Relaxed structures from a DFT study of H on O's site in Al2O3 (R-3c)

They can include metastable forms and reference structures, such as a clean host or a free molecule. Learned potentials proposed many of the starting structures, and made any amorphous part.

A periodic cell (Al32HO47, charge +1), relaxed in r2SCAN:
80
Lattice="-4.7595 -8.2436 0 -9.5189 0 0 -4.7595 -2.7479 -8.6638" pbc="T T T"
Al -14.268 -8.228 -8.416
Al -9.52 -8.236 -8.412
Al -11.895 -4.115 -8.406
Al -7.155 -4.124 -8.432
O -13.362 -9.607 -7.572
O -11.165 -8.358 -7.564
O -15.928 -8.329 -7.592
O -8.785 -6.754 -7.575
O -13.543 -6.74 -7.568
O -10.974 -5.491 -7.573
O -6.206 -5.468 -7.568
O -8.793 -4.23 -7.574
O -11.177 -2.625 -7.554
O -6.448 -2.632 -7.588
O -8.591 -9.628 -7.547
O -13.531 -4.195 -7.534
Al -4.837 -2.734 -6.799
Al -11.89 -6.863 -6.734
Al -7.131 -6.839 -6.738
Al -9.511 -2.747 -6.734
Al -16.605 -9.55 -6.313
Al -9.519 -5.495 -6.253
Al -11.907 -9.604 -6.249
Al -14.261 -5.488 -6.241
O -10.195 -9.759 -5.415
O -15.011 -9.723 -5.41
O -12.622 -8.125 -5.403
O -7.854 -8.142 -5.414
O -15.194 -6.858 -5.41
O -10.435 -6.872 -5.405
O -12.614 -5.588 -5.401
O -7.863 -5.604 -5.413
O -10.252 -4.007 -5.405
O -5.437 -3.971 -5.4
H -12.71 -2.739 -5.399
O -8.053 -2.743 -5.408
Al -14.278 -8.234 -4.562
Al -9.501 -8.243 -4.574
Al -7.148 -4.125 -4.566
Al -11.846 -4.18 -4.503
Al -11.891 -6.889 -4.077
Al -7.131 -6.866 -4.082
Al -9.51 -2.739 -4.081
Al -4.835 -2.751 -4.016
O -6.405 -5.372 -3.25
O -3.831 -4.1 -3.267
O -11.175 -2.862 -3.259
O -4.013 -1.29 -3.278
O -10.966 -8.262 -3.248
O -6.215 -8.239 -3.244
O -13.545 -6.975 -3.24
O -8.783 -6.99 -3.246
O -11.168 -5.4 -3.222
O -8.602 -4.124 -3.243
O -6.447 -2.854 -3.226
O -8.793 -1.255 -3.241
Al -9.509 -5.501 -2.399
Al -4.761 -5.494 -2.403
Al -7.155 -1.362 -2.384
Al -2.374 -1.371 -2.407
Al -14.284 -8.237 -1.918
Al -9.52 -8.242 -1.92
Al -11.893 -4.116 -1.889
Al -7.148 -4.115 -1.906
O -7.873 -8.356 -1.089
O -12.63 -8.348 -1.072
O -10.243 -6.757 -1.078
O -5.486 -6.755 -1.068
O -12.825 -5.491 -1.075
O -8.061 -5.491 -1.075
O -10.244 -4.226 -1.073
O -5.486 -4.228 -1.084
O -7.873 -2.626 -1.062
O -3.112 -2.635 -1.079
O -10.44 -1.37 -1.075
O -5.681 -1.368 -1.077
Al -11.893 -6.866 -0.263
Al -7.148 -6.867 -0.245
Al -9.521 -2.74 -0.232
Al -4.766 -2.745 -0.234

A periodic cell (Al32HO47, charge -1), relaxed in r2SCAN:
80
Lattice="-4.7595 -8.2436 0 -9.5189 0 0 -4.7595 -2.7479 -8.6638" pbc="T T T"
Al -7.14 -4.133 -8.503
Al -14.288 -8.259 -8.418
Al -9.52 -8.255 -8.42
Al -11.907 -4.13 -8.418
O -13.339 -9.632 -7.604
O -8.61 -9.627 -7.558
O -15.925 -8.363 -7.576
O -11.168 -8.363 -7.583
O -13.549 -6.775 -7.585
O -8.803 -6.753 -7.606
O -10.986 -5.508 -7.584
O -6.232 -5.51 -7.606
O -13.562 -4.262 -7.597
O -8.791 -4.234 -7.608
O -11.181 -2.659 -7.558
O -6.404 -2.653 -7.598
Al -7.151 -6.896 -6.763
Al -9.516 -2.747 -6.757
Al -11.902 -6.882 -6.738
Al -4.745 -2.776 -6.737
Al -11.896 -9.636 -6.275
Al -14.292 -5.512 -6.277
Al -9.523 -5.498 -6.272
Al -16.709 -9.697 -6.012
O -14.892 -9.733 -5.46
O -7.938 -8.044 -5.457
O -10.244 -9.74 -5.412
O -12.616 -8.14 -5.424
O -15.207 -6.877 -5.427
O -10.452 -6.864 -5.42
O -12.646 -5.627 -5.424
O -7.877 -5.594 -5.428
O -10.251 -4.013 -5.429
O -5.514 -4.038 -5.427
O -8.038 -2.771 -5.425
Al -14.265 -8.243 -4.579
Al -9.548 -8.234 -4.558
Al -11.964 -4.06 -4.649
Al -7.149 -4.137 -4.578
H -12.03 -1.581 -4.409
Al -7.151 -6.863 -4.114
Al -11.905 -6.85 -4.09
Al -9.503 -2.768 -4.104
Al -4.799 -2.765 -4.104
O -13.546 -6.977 -3.254
O -6.41 -5.388 -3.257
O -8.592 -4.145 -3.255
O -3.851 -4.116 -3.254
O -6.435 -2.868 -3.252
O -8.79 -1.267 -3.25
O -11.015 -8.231 -3.248
O -6.19 -8.187 -3.242
O -8.798 -6.988 -3.249
O -11.176 -5.421 -3.231
O -11.083 -2.975 -3.188
O -4.178 -1.269 -3.193
Al -2.401 -1.409 -2.625
Al -9.531 -5.511 -2.405
Al -4.761 -5.506 -2.405
Al -7.149 -1.371 -2.401
Al -14.29 -8.251 -1.922
Al -9.536 -8.256 -1.907
Al -11.884 -4.15 -1.94
Al -7.148 -4.133 -1.934
O -12.642 -8.358 -1.065
O -7.869 -8.362 -1.111
O -10.255 -6.782 -1.06
O -5.488 -6.759 -1.081
O -12.822 -5.507 -1.073
O -8.058 -5.508 -1.091
O -10.241 -4.267 -1.069
O -5.498 -4.242 -1.093
O -7.878 -2.653 -1.091
O -3.119 -2.653 -1.124
O -10.442 -1.39 -1.108
O -5.709 -1.381 -1.066
Al -7.142 -6.889 -0.258
Al -9.533 -2.763 -0.26
Al -4.756 -2.755 -0.26
Al -11.903 -6.876 -0.162

A periodic cell (Al32HO47, charge -3), relaxed in r2SCAN:
80
Lattice="-4.7595 -8.2436 0 -9.5189 0 0 -4.7595 -2.7479 -8.6638" pbc="T T T"
Al -9.557 -8.177 -8.487
Al -14.292 -8.234 -8.435
Al -11.917 -4.082 -8.398
Al -7.124 -4.104 -8.409
O -8.737 -9.569 -7.868
O -11.04 -2.638 -7.769
O -15.906 -8.285 -7.684
O -13.605 -4.273 -7.662
O -13.363 -9.6 -7.575
O -11.199 -8.313 -7.613
O -13.545 -6.757 -7.594
O -8.801 -6.745 -7.58
O -10.98 -5.481 -7.578
O -6.244 -5.512 -7.583
O -8.778 -4.224 -7.585
O -6.415 -2.603 -7.577
Al -4.667 -2.607 -6.807
Al -7.134 -6.991 -6.736
Al -11.914 -6.852 -6.736
Al -9.577 -2.732 -6.739
Al -11.935 -9.606 -6.264
Al -14.3 -5.472 -6.291
Al -9.473 -5.506 -6.256
H -12.159 -3.485 -6.134
Al -12.221 -1.938 -5.556
O -15.055 -9.797 -5.386
O -10.419 -9.61 -5.352
O -12.679 -8.129 -5.432
O -7.891 -8.13 -5.369
O -15.2 -6.889 -5.429
O -10.455 -6.855 -5.42
O -12.662 -5.66 -5.404
O -7.831 -5.613 -5.42
O -10.091 -4.077 -5.355
O -5.467 -4.018 -5.421
O -8.052 -2.738 -5.416
Al -14.319 -8.277 -4.594
Al -9.549 -8.236 -4.56
Al -11.873 -4.131 -4.611
Al -7.094 -4.098 -4.588
Al -4.635 -2.707 -4.176
Al -11.929 -6.866 -4.097
Al -7.157 -6.868 -4.111
Al -9.5 -2.776 -4.072
O -6.231 -8.256 -3.263
O -13.569 -6.993 -3.259
O -11.166 -5.381 -3.27
O -6.401 -5.383 -3.268
O -6.381 -2.854 -3.263
O -8.777 -1.256 -3.261
O -11.008 -8.191 -3.227
O -8.795 -6.938 -3.247
O -8.552 -4.128 -3.239
O -3.848 -4.142 -3.205
O -4.094 -1.18 -3.154
O -10.979 -2.867 -3.012
Al -9.521 -5.478 -2.402
Al -4.753 -5.501 -2.426
Al -7.123 -1.369 -2.411
Al -2.395 -1.393 -2.423
Al -7.129 -4.11 -1.952
Al -14.275 -8.23 -1.922
Al -9.542 -8.213 -1.897
Al -11.89 -4.112 -1.936
O -5.558 -6.728 -1.177
O -12.627 -8.359 -1.109
O -7.882 -8.332 -1.061
O -10.242 -6.722 -1.111
O -12.82 -5.465 -1.131
O -8.048 -5.484 -1.09
O -10.219 -4.235 -1.085
O -5.502 -4.202 -1.08
O -7.868 -2.643 -1.108
O -3.115 -2.622 -1.072
O -5.688 -1.389 -1.106
O -10.451 -1.323 -1.052
Al -9.525 -2.741 -0.264
Al -7.142 -6.855 -0.241
Al -4.763 -2.709 -0.238
Al -11.911 -6.83 -0.12

A periodic cell (Al32HO47, charge -2, atomic moments summing to 0.5 μB), relaxed in r2SCAN:
80
Lattice="-4.7595 -8.2436 0 -9.5189 0 0 -4.7595 -2.7479 -8.6638" pbc="T T T"
Al -9.542 -8.206 -8.466
Al -14.287 -8.229 -8.442
Al -11.91 -4.084 -8.402
Al -7.137 -4.115 -8.412
O -8.696 -9.583 -7.746
O -15.902 -8.278 -7.69
O -11.079 -2.628 -7.724
O -13.369 -9.6 -7.576
O -11.196 -8.324 -7.609
O -8.8 -6.75 -7.58
O -13.545 -6.745 -7.598
O -10.979 -5.482 -7.576
O -6.235 -5.504 -7.584
O -13.592 -4.244 -7.631
O -8.784 -4.225 -7.584
O -6.43 -2.612 -7.586
Al -4.75 -2.658 -6.779
Al -7.13 -6.975 -6.748
Al -11.91 -6.854 -6.74
Al -9.573 -2.734 -6.741
Al -11.943 -9.599 -6.268
Al -14.295 -5.481 -6.282
Al -9.477 -5.506 -6.257
H -12.08 -3.48 -6.058
Al -12.194 -1.837 -5.659
O -15.065 -9.794 -5.383
O -10.379 -9.639 -5.393
O -7.887 -8.154 -5.389
O -12.675 -8.132 -5.426
O -15.2 -6.888 -5.427
O -10.455 -6.861 -5.424
O -12.659 -5.659 -5.401
O -7.832 -5.621 -5.421
O -5.473 -4 -5.436
O -8.054 -2.733 -5.416
O -10.093 -4.076 -5.342
Al -14.316 -8.272 -4.588
Al -9.549 -8.233 -4.564
Al -11.862 -4.143 -4.608
Al -7.106 -4.103 -4.586
Al -4.671 -2.695 -4.156
Al -11.929 -6.874 -4.094
Al -7.151 -6.865 -4.111
Al -9.491 -2.772 -4.078
O -6.233 -8.25 -3.26
O -13.57 -6.989 -3.255
O -8.793 -6.947 -3.258
O -11.17 -5.385 -3.268
O -6.396 -5.38 -3.268
O -6.382 -2.848 -3.264
O -8.787 -1.261 -3.254
O -11.003 -8.209 -3.237
O -8.555 -4.122 -3.237
O -3.83 -4.128 -3.245
O -4.079 -1.192 -3.167
O -11.078 -2.868 -3.141
Al -9.521 -5.483 -2.411
Al -4.751 -5.491 -2.423
Al -7.129 -1.367 -2.403
Al -2.393 -1.376 -2.402
Al -14.273 -8.228 -1.922
Al -9.54 -8.216 -1.902
Al -11.895 -4.116 -1.936
Al -7.13 -4.108 -1.945
O -12.631 -8.348 -1.097
O -7.878 -8.337 -1.067
O -10.243 -6.725 -1.111
O -5.535 -6.737 -1.139
O -12.826 -5.475 -1.119
O -8.052 -5.483 -1.092
O -10.223 -4.213 -1.114
O -5.494 -4.21 -1.087
O -7.866 -2.634 -1.097
O -3.115 -2.628 -1.079
O -5.687 -1.381 -1.098
O -10.451 -1.344 -1.074
Al -9.523 -2.736 -0.256
Al -7.147 -6.855 -0.244
Al -4.766 -2.721 -0.237
Al -11.904 -6.831 -0.125

A periodic cell (Al32HO47, atomic moments summing to 0.5 μB), relaxed in r2SCAN:
80
Lattice="-4.7595 -8.2436 0 -9.5189 0 0 -4.7595 -2.7479 -8.6638" pbc="T T T"
Al -14.278 -8.231 -8.414
Al -9.537 -8.188 -8.449
Al -11.894 -4.107 -8.418
Al -7.139 -4.105 -8.414
O -8.627 -9.554 -7.713
O -13.36 -9.607 -7.576
O -15.93 -8.328 -7.585
O -11.172 -8.342 -7.579
O -13.545 -6.74 -7.574
O -8.787 -6.726 -7.581
O -10.977 -5.481 -7.571
O -6.205 -5.467 -7.568
O -13.527 -4.199 -7.551
O -8.792 -4.209 -7.571
O -11.168 -2.619 -7.6
O -6.408 -2.616 -7.582
Al -4.73 -2.654 -6.792
Al -11.894 -6.863 -6.73
Al -7.133 -6.839 -6.737
Al -9.535 -2.731 -6.731
Al -16.694 -9.571 -6.315
Al -11.893 -9.617 -6.255
Al -14.258 -5.467 -6.245
Al -9.518 -5.484 -6.248
O -15.034 -9.73 -5.416
O -10.219 -9.739 -5.411
O -12.625 -8.143 -5.409
O -7.865 -8.082 -5.424
O -15.19 -6.85 -5.413
O -10.432 -6.874 -5.41
O -12.62 -5.632 -5.392
O -7.858 -5.579 -5.414
O -10.258 -4.011 -5.397
O -5.438 -3.977 -5.4
O -8.06 -2.74 -5.41
H -12.774 -2.99 -5.114
Al -9.499 -8.254 -4.578
Al -14.287 -8.246 -4.578
Al -7.128 -4.104 -4.57
Al -11.872 -4.205 -4.475
Al -11.892 -6.901 -4.086
Al -7.134 -6.857 -4.092
Al -9.527 -2.75 -4.087
Al -4.745 -2.801 -4.045
O -6.218 -8.243 -3.254
O -6.408 -5.373 -3.25
O -8.793 -1.266 -3.251
O -4.001 -1.287 -3.276
O -10.96 -8.259 -3.25
O -13.545 -6.993 -3.247
O -8.782 -6.985 -3.242
O -11.161 -5.415 -3.223
O -3.847 -4.15 -3.162
O -8.597 -4.119 -3.241
O -11.155 -2.871 -3.208
O -6.409 -2.858 -3.24
Al -9.51 -5.497 -2.395
Al -4.766 -5.519 -2.394
Al -7.141 -1.373 -2.404
Al -2.369 -1.373 -2.401
Al -14.278 -8.241 -1.93
Al -9.517 -8.238 -1.924
Al -11.904 -4.112 -1.884
Al -7.143 -4.114 -1.919
O -12.622 -8.356 -1.098
O -7.868 -8.35 -1.085
O -10.247 -6.753 -1.082
O -5.512 -6.748 -1.112
O -12.82 -5.481 -1.09
O -8.062 -5.487 -1.077
O -10.245 -4.226 -1.066
O -5.502 -4.217 -1.065
O -7.868 -2.628 -1.073
O -3.105 -2.619 -1.062
O -10.433 -1.359 -1.071
O -5.675 -1.369 -1.087
Al -11.912 -6.854 -0.268
Al -7.142 -6.86 -0.242
Al -9.515 -2.736 -0.23
Al -4.759 -2.726 -0.228

A periodic cell (Al32HO47, charge -1), relaxed in r2SCAN:
80
Lattice="-4.7595 -8.2436 0 -9.5189 0 0 -4.7595 -2.7479 -8.6638" pbc="T T T"
Al -7.166 -4.132 -8.458
Al -14.305 -8.255 -8.443
Al -9.542 -8.261 -8.426
Al -11.942 -4.131 -8.44
O -13.356 -9.63 -7.626
O -8.614 -9.633 -7.552
O -11.19 -8.361 -7.596
O -15.959 -8.342 -7.596
O -13.583 -6.782 -7.593
O -8.839 -6.754 -7.608
O -11.022 -5.498 -7.594
O -6.266 -5.516 -7.615
O -13.605 -4.278 -7.635
O -8.826 -4.233 -7.604
O -6.426 -2.651 -7.597
O -11.21 -2.642 -7.568
Al -7.199 -6.849 -6.76
Al -9.526 -2.734 -6.764
Al -11.936 -6.882 -6.742
Al -4.757 -2.809 -6.695
Al -11.92 -9.634 -6.276
Al -14.327 -5.505 -6.273
Al -9.59 -5.476 -6.268
Al -16.608 -9.537 -6.238
O -14.849 -9.656 -5.516
O -7.93 -8.06 -5.458
O -10.342 -3.962 -5.455
O -10.287 -9.738 -5.419
O -12.62 -8.125 -5.428
O -15.243 -6.871 -5.427
O -10.47 -6.859 -5.424
O -12.669 -5.615 -5.438
O -7.95 -5.605 -5.429
O -5.657 -4.094 -5.448
O -8.087 -2.771 -5.438
Al -12.151 -3.843 -4.876
H -12.025 -2.001 -4.899
Al -9.558 -8.254 -4.586
Al -14.264 -8.223 -4.593
Al -7.231 -4.15 -4.581
Al -7.178 -6.886 -4.113
Al -11.911 -6.808 -4.098
Al -4.855 -2.809 -4.143
Al -9.58 -2.746 -4.121
O -6.247 -8.259 -3.279
O -11.014 -8.247 -3.26
O -13.582 -6.984 -3.266
O -8.819 -7.003 -3.25
O -6.462 -5.407 -3.251
O -8.647 -4.134 -3.272
O -6.468 -2.877 -3.26
O -8.818 -1.267 -3.258
O -4.088 -1.295 -3.281
O -11.184 -5.443 -3.189
O -3.903 -4.13 -3.244
O -11.166 -2.891 -3.209
Al -2.421 -1.407 -2.461
Al -9.558 -5.512 -2.417
Al -4.8 -5.507 -2.414
Al -7.173 -1.38 -2.426
Al -11.918 -4.158 -2.017
Al -14.315 -8.262 -1.945
Al -9.555 -8.26 -1.943
Al -7.18 -4.136 -1.943
O -12.662 -8.364 -1.087
O -7.898 -8.373 -1.111
O -10.272 -6.794 -1.06
O -5.517 -6.778 -1.095
O -12.859 -5.511 -1.083
O -8.089 -5.511 -1.102
O -10.274 -4.261 -1.086
O -5.536 -4.249 -1.094
O -7.904 -2.653 -1.105
O -3.146 -2.658 -1.113
O -10.475 -1.385 -1.104
O -5.719 -1.388 -1.095
Al -7.163 -6.888 -0.258
Al -9.563 -2.771 -0.269
Al -4.785 -2.766 -0.264
Al -11.935 -6.876 -0.235

A periodic cell (Al32HO47, charge -1), relaxed in r2SCAN:
80
Lattice="-4.7595 -8.2436 0 -9.5189 0 0 -4.7595 -2.7479 -8.6638" pbc="T T T"
Al -7.138 -4.117 -8.466
Al -14.28 -8.242 -8.44
Al -9.517 -8.245 -8.421
Al -11.914 -4.115 -8.432
O -13.328 -9.618 -7.628
O -8.59 -9.617 -7.552
O -15.932 -8.335 -7.589
O -11.165 -8.347 -7.592
O -13.554 -6.767 -7.594
O -8.81 -6.735 -7.612
O -10.992 -5.485 -7.593
O -6.237 -5.501 -7.616
O -13.575 -4.264 -7.628
O -8.798 -4.217 -7.607
O -11.183 -2.626 -7.566
O -6.395 -2.638 -7.6
Al -7.168 -6.84 -6.761
Al -9.501 -2.723 -6.763
Al -11.908 -6.866 -6.741
Al -4.726 -2.792 -6.704
Al -11.889 -9.625 -6.277
Al -14.298 -5.492 -6.274
Al -9.554 -5.464 -6.267
Al -16.603 -9.546 -6.198
O -14.828 -9.658 -5.51
O -7.915 -8.023 -5.466
O -10.25 -9.723 -5.419
O -12.595 -8.119 -5.431
O -15.212 -6.858 -5.429
O -10.445 -6.846 -5.425
O -12.648 -5.613 -5.433
O -7.915 -5.579 -5.429
O -5.604 -4.069 -5.441
O -10.3 -3.954 -5.447
O -8.053 -2.756 -5.436
Al -12.083 -3.898 -4.792
H -12.027 -1.857 -4.787
Al -14.243 -8.213 -4.594
Al -9.528 -8.234 -4.584
Al -7.191 -4.129 -4.581
Al -7.154 -6.864 -4.119
Al -11.891 -6.809 -4.101
Al -4.809 -2.789 -4.145
Al -9.542 -2.732 -4.12
O -10.992 -8.227 -3.258
O -6.217 -8.235 -3.28
O -13.553 -6.97 -3.263
O -8.796 -6.978 -3.252
O -6.432 -5.39 -3.252
O -8.614 -4.117 -3.269
O -6.433 -2.861 -3.262
O -8.79 -1.254 -3.256
O -4.08 -1.269 -3.262
O -11.169 -5.408 -3.217
O -3.871 -4.118 -3.239
O -11.136 -2.893 -3.209
Al -2.396 -1.389 -2.489
Al -9.535 -5.492 -2.42
Al -4.774 -5.496 -2.412
Al -7.143 -1.366 -2.424
Al -11.895 -4.139 -1.99
Al -14.287 -8.248 -1.944
Al -9.526 -8.244 -1.941
Al -7.151 -4.12 -1.942
O -7.868 -8.355 -1.112
O -12.636 -8.349 -1.083
O -10.25 -6.773 -1.068
O -5.487 -6.76 -1.094
O -12.829 -5.497 -1.08
O -8.062 -5.494 -1.1
O -10.249 -4.247 -1.085
O -5.506 -4.235 -1.093
O -7.877 -2.637 -1.103
O -3.12 -2.64 -1.114
O -10.448 -1.372 -1.111
O -5.696 -1.368 -1.091
Al -7.135 -6.872 -0.26
Al -9.535 -2.754 -0.269
Al -4.761 -2.747 -0.265
Al -11.907 -6.863 -0.22

A periodic cell (Al32HO47, charge -2, atomic moments summing to 0.5 μB), relaxed in r2SCAN:
80
Lattice="-4.7595 -8.2436 0 -9.5189 0 0 -4.7595 -2.7479 -8.6638" pbc="T T T"
Al -9.541 -8.233 -8.462
Al -7.131 -4.123 -8.483
Al -14.286 -8.247 -8.435
Al -11.917 -4.114 -8.415
O -8.676 -9.6 -7.686
O -15.905 -8.316 -7.664
O -13.365 -9.63 -7.597
O -11.195 -8.34 -7.615
O -13.544 -6.758 -7.6
O -8.796 -6.757 -7.61
O -10.979 -5.501 -7.59
O -6.231 -5.513 -7.605
O -13.567 -4.242 -7.592
O -8.783 -4.232 -7.616
O -11.196 -2.661 -7.555
O -6.423 -2.631 -7.6
Al -7.132 -6.969 -6.76
Al -11.905 -6.87 -6.749
Al -9.547 -2.758 -6.737
Al -4.754 -2.693 -6.748
Al -11.941 -9.616 -6.283
Al -14.292 -5.491 -6.285
Al -9.478 -5.531 -6.284
Al -16.836 -10.023 -5.755
O -14.951 -9.771 -5.416
O -10.373 -9.666 -5.398
O -12.657 -8.133 -5.439
O -7.909 -8.12 -5.432
O -15.197 -6.887 -5.439
O -10.45 -6.873 -5.436
O -12.641 -5.649 -5.432
O -7.842 -5.627 -5.434
O -10.117 -4.085 -5.404
O -5.508 -4.025 -5.436
O -8.04 -2.761 -5.426
Al -14.295 -8.26 -4.588
Al -9.553 -8.242 -4.567
Al -11.847 -4.142 -4.638
Al -7.13 -4.133 -4.59
Al -4.753 -2.717 -4.169
H -2.597 -1.703 -4.214
Al -11.921 -6.87 -4.107
Al -7.147 -6.878 -4.124
Al -9.481 -2.776 -4.086
O -13.554 -6.972 -3.266
O -8.796 -6.972 -3.259
O -11.167 -5.416 -3.265
O -6.393 -5.387 -3.275
O -8.556 -4.152 -3.253
O -3.819 -4.084 -3.287
O -6.414 -2.861 -3.26
O -8.778 -1.257 -3.254
O -11.032 -8.204 -3.239
O -6.196 -8.204 -3.244
O -4.226 -1.232 -3.153
O -10.98 -2.97 -3.086
Al -2.409 -1.42 -2.582
Al -9.521 -5.503 -2.411
Al -4.74 -5.479 -2.439
Al -7.138 -1.365 -2.407
Al -14.284 -8.234 -1.924
Al -9.548 -8.237 -1.904
Al -11.866 -4.131 -1.94
Al -7.136 -4.123 -1.95
O -7.875 -8.352 -1.105
O -12.637 -8.349 -1.075
O -10.256 -6.77 -1.076
O -5.511 -6.736 -1.125
O -12.823 -5.481 -1.121
O -8.051 -5.505 -1.1
O -10.216 -4.264 -1.08
O -5.489 -4.219 -1.106
O -7.875 -2.646 -1.097
O -3.115 -2.638 -1.121
O -10.436 -1.359 -1.081
O -5.716 -1.368 -1.057
Al -7.142 -6.88 -0.264
Al -9.53 -2.751 -0.26
Al -4.757 -2.733 -0.26
Al -11.916 -6.847 -0.123

A periodic cell (Al76HO113, charge +1), relaxed in r2SCAN:
190
Lattice="7.1392 9.6176 4.3319 11.8987 -1.3739 -4.3319 -4.7595 10.9915 -4.3319" pbc="T T T"
O 5.456 9.728 -7.594
O 8.069 10.972 -7.553
O 7.886 8.164 -7.549
Al 7.064 9.624 -6.805
Al 7.154 6.874 -6.251
Al 4.751 10.996 -6.258
Al 9.574 11.056 -6.324
O 8.79 4.241 -5.415
O 6.224 5.506 -5.412
O 10.978 5.496 -5.411
O 4.039 6.763 -5.422
O 8.801 6.777 -5.408
O 1.654 8.356 -5.416
O 6.463 8.393 -5.407
O 11.162 8.354 -5.413
O 3.849 9.617 -5.415
H 8.719 9.618 -5.414
O 6.463 10.842 -5.423
O 1.656 10.878 -5.414
O 11.163 10.882 -5.416
O 4.039 12.471 -5.408
O 8.801 12.458 -5.42
O 6.224 13.728 -5.416
O 10.979 13.738 -5.419
O 8.79 14.993 -5.414
Al 7.138 4.123 -4.572
Al 11.903 4.119 -4.574
Al 0.002 8.241 -4.576
Al 4.75 8.238 -4.572
Al 2.381 12.364 -4.571
Al 7.154 12.361 -4.578
Al 11.904 12.371 -4.569
Al 9.516 16.483 -4.575
Al 9.574 8.18 -4.506
Al 11.901 1.375 -4.092
Al 4.761 5.497 -4.091
Al 9.523 5.472 -4.087
Al -2.373 9.62 -4.091
Al 2.378 9.617 -4.089
Al 11.908 9.622 -4.09
Al 4.766 13.736 -4.087
Al 9.529 13.74 -4.089
Al 11.884 17.852 -4.106
Al 7.064 9.612 -4.024
O 5.686 4.126 -3.25
O 3.111 5.385 -3.252
O 5.496 6.992 -3.26
O 3.299 8.241 -3.25
O 8.069 8.263 -3.276
O 10.243 9.5 -3.267
O 7.886 11.071 -3.281
O 5.692 12.349 -3.257
O 10.443 12.364 -3.251
O -1.65 13.644 -3.266
O 7.875 13.611 -3.254
O 10.254 15.227 -3.25
O 10.244 17.748 -3.251
O 8.058 0.003 -3.248
O 10.257 1.25 -3.238
O 7.872 2.86 -3.249
O 12.631 2.855 -3.248
O 10.445 4.11 -3.246
O 7.873 5.387 -3.25
O 12.63 5.379 -3.248
O 0.729 6.981 -3.25
O 10.248 6.964 -3.232
O -1.456 8.246 -3.247
O 12.816 8.242 -3.248
O 0.727 9.506 -3.248
O 5.456 9.508 -3.236
O -1.656 11.109 -3.23
O 3.103 11.103 -3.246
O 12.628 11.106 -3.25
O 0.919 12.369 -3.249
O 3.113 13.625 -3.248
O 12.632 13.632 -3.249
O 5.493 15.221 -3.247
O 15.014 15.242 -3.244
O 8.063 16.482 -3.249
O 12.831 16.506 -3.24
Al 9.52 2.742 -2.405
Al 4.763 2.751 -2.412
Al 14.282 2.77 -2.41
Al -2.37 6.869 -2.408
Al 2.378 6.867 -2.409
Al 7.141 6.867 -2.406
Al 11.908 6.862 -2.398
Al 0.009 10.989 -2.406
Al 4.744 11.002 -2.392
Al 9.527 10.99 -2.406
Al 14.279 10.995 -2.406
Al 2.385 15.114 -2.407
Al 7.143 15.107 -2.408
Al 11.907 15.118 -2.409
Al 9.518 19.235 -2.409
Al 4.764 -0.002 -1.928
Al 2.382 4.122 -1.928
Al 7.144 4.121 -1.924
Al 11.898 4.119 -1.923
Al 0.004 8.24 -1.929
Al 4.749 8.242 -1.918
Al 9.526 8.246 -1.894
Al 14.277 8.246 -1.926
Al 2.376 12.37 -1.924
Al 7.137 12.367 -1.924
Al 11.9 12.369 -1.924
Al 16.659 12.369 -1.926
Al 0.004 16.489 -1.928
Al 4.76 16.489 -1.922
Al 9.519 16.486 -1.927
O 4.036 1.484 -1.086
O 1.459 2.742 -1.081
O 6.222 2.747 -1.083
O -0.729 4.007 -1.08
O 4.034 4.011 -1.087
O 8.796 4.004 -1.083
O 1.653 5.605 -1.084
O 6.413 5.61 -1.087
O 11.17 5.604 -1.079
O 15.929 5.606 -1.083
O 3.838 6.869 -1.085
O 8.598 6.873 -1.085
O 13.357 6.869 -1.084
O 1.651 8.134 -1.083
O 6.414 8.139 -1.095
O 11.174 8.133 -1.08
O 15.928 8.132 -1.089
O 4.028 9.731 -1.077
O 8.788 9.728 -1.085
O 13.551 9.731 -1.083
O 1.451 10.993 -1.082
O 6.22 10.989 -1.089
O 10.978 10.988 -1.089
O 15.737 10.996 -1.083
O 8.789 12.248 -1.091
O 4.03 12.257 -1.083
O 13.549 12.256 -1.082
O 6.41 13.849 -1.085
O 1.653 13.855 -1.082
O 11.175 13.856 -1.084
O 3.839 15.116 -1.08
O 8.6 15.11 -1.086
O 1.652 16.378 -1.082
O 6.412 16.374 -1.085
O 4.029 17.979 -1.075
O 6.219 19.239 -1.078
Al 2.388 1.371 -0.272
Al 4.762 5.497 -0.244
Al 9.52 5.491 -0.238
Al 2.378 9.618 -0.238
Al 7.137 9.619 -0.236
Al 11.903 9.619 -0.239
Al 16.648 9.621 -0.25
Al 4.76 13.741 -0.239
Al 9.521 13.737 -0.244
Al 2.378 17.86 -0.242
Al 4.77 2.754 0.232
Al 2.379 6.872 0.238
Al 7.139 6.87 0.241
Al 11.901 6.866 0.246
Al 4.757 10.993 0.246
Al 9.521 10.991 0.241
Al 14.277 10.994 0.242
Al 2.385 15.12 0.243
Al 7.143 15.112 0.239
O 5.493 4.236 1.081
O 3.305 5.502 1.079
O 8.063 5.499 1.083
O 5.49 6.761 1.081
O 10.248 6.757 1.084
O 3.107 8.356 1.08
O 7.87 8.354 1.082
O 12.627 8.353 1.084
O 5.68 9.619 1.083
O 10.441 9.617 1.083
O 3.106 10.883 1.084
O 7.87 10.881 1.083
O 12.627 10.882 1.082
O 5.489 12.476 1.085
O 10.249 12.475 1.081
O 3.302 13.745 1.085
O 8.063 13.736 1.081
O 5.493 15.002 1.082
Al 4.757 8.244 1.919
Al 9.521 8.244 1.925
Al 7.139 12.366 1.925
Al 7.138 9.617 2.401
O 6.221 8.247 3.255
O 8.788 9.507 3.251
O 6.414 11.098 3.26
